Relaxed structures: Y6Si2AsTe3

One point defect at a time was put into Y6Si2AsTe3: Y vacancy (next to 3 Si and 3 Te); Te vacancy (site 2 of 2). The perfect cell has 36 atoms. Its lattice was held, and the atoms relaxed.

Y6Si2AsTe3 (P-1), relaxed in r2SCAN:
{"group": "P-1", "cell": {"a": 4.225, "b": 8.595, "c": 9.575, "alpha": 104.27, "beta": 102.75, "gamma": 90.0}, "sites": [["As", "1a", 0, 0, 0], ["Si", "2i", 0.3335, 0.6675, 0.6672], ["Te", "1c", 0, 0.5, 0], ["Te", "2i", 0.3349, 0.166, 0.6699], ["Y", "2i", 0.1614, 0.104, 0.323], ["Y", "2i", 0.1738, 0.5654, 0.3473], ["Y", "2i", 0.4908, 0.7643, 0.9819]]}

Y6Si2AsTe3 (P-1), relaxed in PBEsol:
{"group": "P-1", "cell": {"a": 4.162, "b": 8.473, "c": 9.437, "alpha": 104.31, "beta": 102.74, "gamma": 90.0}, "sites": [["As", "1a", 0, 0, 0], ["Si", "2i", 0.3334, 0.667, 0.6667], ["Te", "1c", 0, 0.5, 0], ["Te", "2i", 0.3348, 0.166, 0.6696], ["Y", "2i", 0.1616, 0.1023, 0.323], ["Y", "2i", 0.1728, 0.5669, 0.3459], ["Y", "2i", 0.4918, 0.764, 0.9833]]}

A neutral Y vacancy (next to 3 Si and 3 Te) in Y6Si2AsTe3 (P-1), 36-atom cell, relaxed in r2SCAN:
35
Lattice="-2.1773 4.2251 8.3151 -7.162 2.1126 -8.3207 -9.3393 -6.3377 -0.0056" pbc="T T T"
As -7.167 2.106 -8.314
Te -10.592 -0.005 -6.937
Si -14.117 -2.094 -5.593
Y -11.391 -2.147 -4.702
Te -8.252 2.115 -4.142
Y -14.497 -0.035 -3.627
Si -11.727 -0.006 -2.768
Si -11.683 -4.226 -2.746
Y -8.995 -4.226 -1.968
Y -8.969 0.012 -1.975
Y -8.965 4.215 -1.975
Te -15.251 -2.107 -1.398
Te -5.914 0.005 -1.38
Y -12.164 -2.143 -0.885
Y -2.824 0.029 -0.871
Y -12.139 2.115 -0.866
As -9.351 -2.106 -0.003
As -9.354 2.113 -0.003
Y -6.527 -2.105 0.826
Y -6.522 2.127 0.817
Y -15.886 -0.025 0.855
Te -12.776 -0.003 1.376
Te -3.436 2.12 1.392
Y -9.654 -4.242 1.984
Y -9.668 -0.004 1.955
Y -9.66 4.246 1.993
Si -6.959 4.198 2.745
Si -6.953 0.007 2.763
Y -13.57 -2.077 3.62
Y -4.161 0 3.612
Te -10.435 -2.112 4.143
Te -10.434 2.11 4.146
Y -7.338 2.144 4.701
Si -4.561 2.119 5.558
Te -8.066 -0.009 6.914

A neutral Y vacancy (next to 3 Si and 3 Te) in Y6Si2AsTe3 (P-1), 36-atom cell, relaxed in PBEsol:
35
Lattice="-2.1493 4.1617 8.1962 -7.0559 2.0809 -8.198 -9.2052 -6.2426 -0.0018" pbc="T T T"
Te -10.448 -0.002 -6.835
Si -13.909 -2.115 -5.472
Y -11.179 -2.099 -4.651
Te -8.132 -2.08 -4.102
Te -8.082 2.081 -4.065
Y -14.3 -0.027 -3.544
Si -11.583 -4.16 -2.73
Si -11.557 -0.004 -2.728
Y -8.88 -4.161 -1.952
Y -8.832 0.012 -1.938
Y -8.83 4.15 -1.944
Te -15.017 -2.121 -1.407
Te -5.825 0.026 -1.354
Y -11.989 -2.096 -0.844
Y -2.785 0.016 -0.839
Y -11.969 2.083 -0.836
As -9.215 -2.081 0.002
As -9.218 2.086 0.01
Y -6.437 -2.085 0.815
Y -15.645 -0.029 0.793
Y -6.434 2.111 0.815
Te -12.596 -0.001 1.357
Te -3.392 2.085 1.372
Y -9.545 -0.004 1.936
Y -9.549 -4.181 1.951
Y -9.555 4.184 1.957
Si -6.841 0.006 2.735
Si -6.862 4.195 2.752
Y -13.331 -2.059 3.549
Y -4.072 0.001 3.554
Te -10.281 -2.081 4.091
Y -7.248 2.109 4.663
Si -4.502 2.087 5.473
Te -7.972 -0.003 6.813
As -2.157 4.158 8.192

A neutral Te vacancy (site 2 of 2) in Y6Si2AsTe3 (P-1), 36-atom cell, relaxed in r2SCAN:
35
Lattice="-2.1773 4.2251 8.3151 -7.162 2.1126 -8.3207 -9.3393 -6.3377 -0.0056" pbc="T T T"
Te -10.604 -0.03 -6.941
Si -14.11 -2.116 -5.562
Y -11.352 -2.124 -4.715
Te -8.25 2.112 -4.164
Y -14.492 0.001 -3.621
Y -5.145 2.112 -3.621
Si -11.722 -4.21 -2.754
Si -11.727 -0.012 -2.784
Y -8.992 -4.229 -1.969
Y -9.003 0 -1.962
Y -8.988 4.228 -1.972
Te -15.219 -2.098 -1.377
Te -5.896 -0.001 -1.385
Y -12.126 -2.099 -0.857
Y -2.786 -0.002 -0.851
Y -12.123 2.103 -0.872
As -9.342 -2.113 -0.005
As -18.654 -0.001 -0.006
As -9.344 2.113 -0.007
Y -6.545 -2.118 0.862
Y -15.879 -0.001 0.861
Y -6.545 2.119 0.86
Te -3.445 2.143 1.381
Y -9.7 0.003 1.938
Y -9.684 -4.22 1.952
Y -9.685 4.219 1.952
Si -6.986 0.001 2.752
Si -6.946 4.228 2.761
Y -13.534 -2.107 3.616
Y -4.195 0.002 3.601
Te -10.445 -2.095 4.13
Te -10.442 2.098 4.136
Y -7.333 2.113 4.702
Si -4.561 2.109 5.553
Te -8.053 -0.015 6.948

A neutral Te vacancy (site 2 of 2) in Y6Si2AsTe3 (P-1), 36-atom cell, relaxed in PBEsol:
35
Lattice="-2.1493 4.1617 8.1962 -7.0559 2.0809 -8.198 -9.2052 -6.2426 -0.0018" pbc="T T T"
Te -10.453 -0.028 -6.834
Si -13.903 -2.085 -5.471
Y -11.176 -2.091 -4.648
Te -8.13 2.081 -4.102
Y -5.089 2.079 -3.554
Y -14.298 0.002 -3.548
Si -11.559 -4.148 -2.711
Si -11.559 -0.013 -2.744
Y -8.85 -4.166 -1.943
Y -8.856 0.001 -1.932
Y -8.844 4.165 -1.945
Te -14.998 -2.066 -1.353
Te -5.808 -0.002 -1.362
Y -11.95 2.079 -0.85
Y -11.954 -2.073 -0.835
Y -2.75 -0.005 -0.822
As -9.207 -2.08 -0.002
As -18.387 -0.001 0
As -9.209 2.081 -0.004
Y -6.444 -2.088 0.84
Y -15.66 -0.002 0.841
Y -6.444 2.09 0.836
Te -3.398 2.109 1.362
Y -9.563 -4.155 1.929
Y -9.561 0.004 1.918
Y -9.564 4.153 1.928
Si -6.884 0.002 2.719
Si -6.845 4.166 2.728
Y -4.119 0.004 3.538
Y -13.331 -2.08 3.564
Te -10.295 -2.064 4.074
Te -10.292 2.067 4.082
Y -7.244 2.083 4.651
Si -4.501 2.078 5.471
Te -7.939 -0.014 6.851
